Relaxed structures: MnAuSb

The amount of Co in MnAuSb was varied, by putting it in place of one Mn atom in cells of 24 and 12 atoms. In each cell the atoms and the lattice relaxed.

MnAuSb (F-43m), spin-polarized, not the ground state, relaxed in PBE (CP2K):
{"group": "F-43m", "cell": {"a": 6.486}, "sites": [["Au", "4d", 0.25, 0.25, 0.75], ["Mn", "4b", 0, 0, 0.5], ["Sb", "4a", 0, 0, 0]]}

Co substituting for Mn in MnAuSb (F-43m), 25% Co, spin-polarized, not the ground state, relaxed in PBEsol (VASP):
{"group": "P-43m", "cell": {"a": 6.297}, "sites": [["Au", "4e", 0.2506, 0.2506, 0.2506], ["Co", "1b", 0.5, 0.5, 0.5], ["Mn", "3d", 0, 0, 0.5], ["Sb", "1a", 0, 0, 0], ["Sb", "3c", 0, 0.5, 0.5]]}

Co substituting for Mn in MnAuSb (F-43m), 25% Co, spin-polarized, not the ground state, relaxed in revPBE (GPAW):
{"group": "P-43m", "cell": {"a": 6.463}, "sites": [["Au", "4e", 0.2516, 0.2516, 0.2516], ["Co", "1b", 0.5, 0.5, 0.5], ["Mn", "3d", 0, 0, 0.5], ["Sb", "1a", 0, 0, 0], ["Sb", "3c", 0, 0.5, 0.5]]}

Co substituting for Mn in MnAuSb (F-43m), 25% Co, spin-polarized, not the ground state, relaxed in r2SCAN (VASP):
{"group": "P-43m", "cell": {"a": 6.379}, "sites": [["Au", "4e", 0.2513, 0.2513, 0.2513], ["Co", "1b", 0.5, 0.5, 0.5], ["Mn", "3d", 0, 0, 0.5], ["Sb", "1a", 0, 0, 0], ["Sb", "3c", 0, 0.5, 0.5]]}
